Relaxed structures: Cu2CdGeTe4

In Cu2CdGeTe4, one Cd atom in 4 was replaced by Ca, Sr or Y. All runs used one cell of 32 atoms, in which the atoms and the lattice relaxed.

Ca substituting for Cd in Cu2CdGeTe4 (I-42m), 1 in 4, relaxed in r2SCAN:
{"group": "I-4m2", "cell": {"a": 8.844, "c": 23.832}, "sites": [["Ca", "2a", 0, 0, 0], ["Cd", "2b", 0, 0, 0.5], ["Cd", "2c", 0, 0.5, 0.25], ["Cd", "2d", 0, 0.5, 0.75], ["Cu", "16j", 0.2455, 0.249, 0.626], ["Ge", "4e", 0, 0, 0.2487], ["Ge", "4f", 0, 0.5, 0.0019], ["Te", "8i", 0, 0.2328, 0.3176], ["Te", "8i", 0, 0.2366, 0.8192], ["Te", "8i", 0, 0.2653, 0.568], ["Te", "8i", 0, 0.2754, 0.0734]]}

Ca substituting for Cd in Cu2CdGeTe4 (I-42m), 1 in 4, relaxed in PBEsol:
{"group": "I-4m2", "cell": {"a": 8.766, "c": 23.638}, "sites": [["Ca", "2a", 0, 0, 0], ["Cd", "2b", 0, 0, 0.5], ["Cd", "2c", 0, 0.5, 0.25], ["Cd", "2d", 0, 0.5, 0.75], ["Cu", "16j", 0.2453, 0.249, 0.6261], ["Ge", "4e", 0, 0, 0.2487], ["Ge", "4f", 0, 0.5, 0.0019], ["Te", "8i", 0, 0.2345, 0.3182], ["Te", "8i", 0, 0.2384, 0.8199], ["Te", "8i", 0, 0.2634, 0.5687], ["Te", "8i", 0, 0.2742, 0.0744]]}

Ca substituting for Cd in Cu2CdGeTe4 (I-42m), 1 in 4, relaxed in r2SCAN+rVV10:
{"group": "I-4m2", "cell": {"a": 8.801, "c": 23.662}, "sites": [["Ca", "2a", 0, 0, 0], ["Cd", "2b", 0, 0, 0.5], ["Cd", "2c", 0, 0.5, 0.25], ["Cd", "2d", 0, 0.5, 0.75], ["Cu", "16j", 0.2453, 0.249, 0.626], ["Ge", "4e", 0, 0, 0.2487], ["Ge", "4f", 0, 0.5, 0.002], ["Te", "8i", 0, 0.233, 0.3176], ["Te", "8i", 0, 0.2369, 0.8193], ["Te", "8i", 0, 0.2651, 0.5681], ["Te", "8i", 0, 0.2752, 0.0737]]}

Ca substituting for Cd in Cu2CdGeTe4 (I-42m), 1 in 4, relaxed in HSE06:
{"group": "I-4m2", "cell": {"a": 8.875, "c": 23.872}, "sites": [["Ca", "2a", 0, 0, 0], ["Cd", "2b", 0, 0, 0.5], ["Cd", "2c", 0, 0.5, 0.25], ["Cd", "2d", 0, 0.5, 0.75], ["Cu", "16j", 0.2455, 0.2492, 0.6259], ["Ge", "4e", 0, 0, 0.2488], ["Ge", "4f", 0, 0.5, 0.002], ["Te", "8i", 0, 0.2313, 0.3167], ["Te", "8i", 0, 0.2346, 0.8182], ["Te", "8i", 0, 0.2674, 0.5668], ["Te", "8i", 0, 0.2773, 0.0724]]}

Sr substituting for Cd in Cu2CdGeTe4 (I-42m), 1 in 4, relaxed in r2SCAN:
{"group": "I-4m2", "cell": {"a": 8.899, "c": 23.77}, "sites": [["Cd", "2b", 0, 0, 0.5], ["Cd", "2c", 0, 0.5, 0.25], ["Cd", "2d", 0, 0.5, 0.75], ["Cu", "16j", 0.2424, 0.2484, 0.6266], ["Ge", "4e", 0, 0, 0.2477], ["Ge", "4f", 0, 0.5, 0.0036], ["Sr", "2a", 0, 0, 0], ["Te", "8i", 0, 0.2308, 0.3167], ["Te", "8i", 0, 0.2373, 0.8196], ["Te", "8i", 0, 0.2661, 0.5673], ["Te", "8i", 0, 0.2821, 0.0773]]}

Sr substituting for Cd in Cu2CdGeTe4 (I-42m), 1 in 4, relaxed in PBEsol:
{"group": "I-4m2", "cell": {"a": 8.813, "c": 23.598}, "sites": [["Cd", "2b", 0, 0, 0.5], ["Cd", "2c", 0, 0.5, 0.25], ["Cd", "2d", 0, 0.5, 0.75], ["Cu", "16j", 0.2422, 0.2485, 0.6267], ["Ge", "4e", 0, 0, 0.2477], ["Ge", "4f", 0, 0.5, 0.0035], ["Sr", "2a", 0, 0, 0], ["Te", "8i", 0, 0.2327, 0.3173], ["Te", "8i", 0, 0.2393, 0.8202], ["Te", "8i", 0, 0.2641, 0.568], ["Te", "8i", 0, 0.281, 0.0783]]}

Sr substituting for Cd in Cu2CdGeTe4 (I-42m), 1 in 4, relaxed in r2SCAN+rVV10:
{"group": "I-4m2", "cell": {"a": 8.857, "c": 23.59}, "sites": [["Cd", "2b", 0, 0, 0.5], ["Cd", "2c", 0, 0.5, 0.25], ["Cd", "2d", 0, 0.5, 0.75], ["Cu", "16j", 0.2421, 0.2484, 0.6266], ["Ge", "4e", 0, 0, 0.2476], ["Ge", "4f", 0, 0.5, 0.0037], ["Sr", "2a", 0, 0, 0], ["Te", "8i", 0, 0.2309, 0.3168], ["Te", "8i", 0, 0.2378, 0.8198], ["Te", "8i", 0, 0.2659, 0.5673], ["Te", "8i", 0, 0.282, 0.0776]]}

Sr substituting for Cd in Cu2CdGeTe4 (I-42m), 1 in 4, relaxed in HSE06:
{"group": "I-4m2", "cell": {"a": 8.93, "c": 23.808}, "sites": [["Cd", "2b", 0, 0, 0.5], ["Cd", "2c", 0, 0.5, 0.25], ["Cd", "2d", 0, 0.5, 0.75], ["Cu", "16j", 0.2423, 0.2487, 0.6265], ["Ge", "4e", 0, 0, 0.248], ["Ge", "4f", 0, 0.5, 0.0037], ["Sr", "2a", 0, 0, 0], ["Te", "8i", 0, 0.2295, 0.316], ["Te", "8i", 0, 0.2353, 0.8186], ["Te", "8i", 0, 0.2684, 0.566], ["Te", "8i", 0, 0.2836, 0.0762]]}

Y substituting for Cd in Cu2CdGeTe4 (I-42m), 1 in 4, spin-polarized, relaxed in r2SCAN:
{"group": "I-4m2", "cell": {"a": 8.816, "c": 24.081}, "sites": [["Cd", "2b", 0, 0, 0.5], ["Cd", "2c", 0, 0.5, 0.25], ["Cd", "2d", 0, 0.5, 0.75], ["Cu", "16j", 0.2457, 0.2504, 0.6266], ["Ge", "4e", 0, 0, 0.2499], ["Ge", "4f", 0, 0.5, 0.5003], ["Te", "8i", 0, 0.2359, 0.3181], ["Te", "8i", 0, 0.2369, 0.818], ["Te", "8i", 0, 0.2619, 0.5694], ["Te", "8i", 0, 0.2688, 0.0725], ["Y", "2a", 0, 0, 0]]}

Y substituting for Cd in Cu2CdGeTe4 (I-42m), 1 in 4, spin-polarized, relaxed in PBEsol:
{"group": "I-4m2", "cell": {"a": 8.743, "c": 23.82}, "sites": [["Cd", "2b", 0, 0, 0.5], ["Cd", "2c", 0, 0.5, 0.25], ["Cd", "2d", 0, 0.5, 0.75], ["Cu", "16j", 0.2459, 0.2503, 0.6265], ["Ge", "4e", 0, 0, 0.2498], ["Ge", "4f", 0, 0.5, 0.5004], ["Te", "8i", 0, 0.2376, 0.3188], ["Te", "8i", 0, 0.2386, 0.8188], ["Te", "8i", 0, 0.2605, 0.5699], ["Te", "8i", 0, 0.2682, 0.0732], ["Y", "2a", 0, 0, 0]]}

Y substituting for Cd in Cu2CdGeTe4 (I-42m), 1 in 4, spin-polarized, relaxed in r2SCAN+rVV10:
{"group": "I-4m2", "cell": {"a": 8.772, "c": 23.911}, "sites": [["Cd", "2b", 0, 0, 0.5], ["Cd", "2c", 0, 0.5, 0.25], ["Cd", "2d", 0, 0.5, 0.75], ["Cu", "16j", 0.2455, 0.2504, 0.6266], ["Ge", "4e", 0, 0, 0.2499], ["Ge", "4f", 0, 0.5, 0.5001], ["Te", "8i", 0, 0.236, 0.3182], ["Te", "8i", 0, 0.2371, 0.8181], ["Te", "8i", 0, 0.2619, 0.5694], ["Te", "8i", 0, 0.2687, 0.0729], ["Y", "2a", 0, 0, 0]]}

Y substituting for Cd in Cu2CdGeTe4 (I-42m), 1 in 4, spin-polarized, relaxed in HSE06:
{"group": "I-4m2", "cell": {"a": 8.844, "c": 24.12}, "sites": [["Cd", "2b", 0, 0, 0.5], ["Cd", "2c", 0, 0.5, 0.25], ["Cd", "2d", 0, 0.5, 0.75], ["Cu", "16j", 0.2455, 0.2508, 0.6266], ["Ge", "4e", 0, 0, 0.2502], ["Ge", "4f", 0, 0.5, 0.5], ["Te", "8i", 0, 0.234, 0.3172], ["Te", "8i", 0, 0.2344, 0.8168], ["Te", "8i", 0, 0.2637, 0.5682], ["Te", "8i", 0, 0.2692, 0.0715], ["Y", "2a", 0, 0, 0]]}
